Tetragonal Sc3LiAl2 from first principles

Sc3LiAl2 was derived from Sc3CuAl2 (P4/mmm) by replacing Cu by Li.

Method
The geometry is from r2SCAN (our DFT code, 500 eV cutoff) under symmetry constraints. Values from the hybrid HSE06 (our DFT code), PBEsol (our DFT code) and the machine-learned potential SevenNet-l3i5 follow a separate relaxation.

Computing times, on virtual CPUs of a shared AMD EPYC server
Method | k-points | One run
r2SCAN (our DFT code) | 13×13×4 | 63 s on 1 CPU
PBEsol (our DFT code) | 13×13×4 | 44 s on 1 CPU
r2SCAN-L (VASP) | 13×13×4 | not given
r2SCAN+rVV10 (our DFT code) | 13×13×4 | 30 s on 1 CPU
HSE06 (our DFT code) | 12×12×4 | 41 s on 6 CPUs
HISS (our DFT code) | 12×12×4 | 44 s on 6 CPUs
SevenNet-l3i5 | n/a | under 1 s on 1 CPU
One run is the wall time to compute the 6-atom cell from scratch, at fixed geometry with those k-points, plus any analysis of its bands, orbitals and charges, which differs between methods.

Structure
data_Sc3LiAl2
_symmetry_space_group_name_H-M 'P4/mmm'
_symmetry_Int_Tables_number 123
_cell_length_a 3.333
_cell_length_b 3.333
_cell_length_c 10.78
_cell_angle_alpha 90
_cell_angle_beta 90
_cell_angle_gamma 90
loop_
_atom_site_label
_atom_site_fract_x
_atom_site_fract_y
_atom_site_fract_z
Al1 0.5 0.5 0.1628
Sc1 0 0 0
Sc2 0 0 0.3188
Li1 0.5 0.5 0.5

Stability
At 0 K, r2SCAN finds no imaginary vibration at the zone centre, though SevenNet-l3i5 finds it unstable, with imaginary vibration in a supercell of 24 atoms (down to 64i cm⁻¹).

Properties
Property | r2SCAN | HSE06 | PBEsol | SevenNet-l3i5
Formation energy (eV/atom) | −0.302 | −0.314 | −0.280 | −0.274
Volume per atom (Å³) | 19.96 | 19.90 | 19.44 | 19.89
Bulk modulus (GPa) | n/a | 57 | 54 | 59
Shear modulus (GPa) | n/a | 41 | 34 | 14
Debye temperature from elasticity (K) | n/a | 471 | 430 | 284
Highest TO phonon at Γ (cm⁻¹) | 343 | 349 | 342 | 314

It has no band gap in r2SCAN. It has none in HSE06 or HISS either.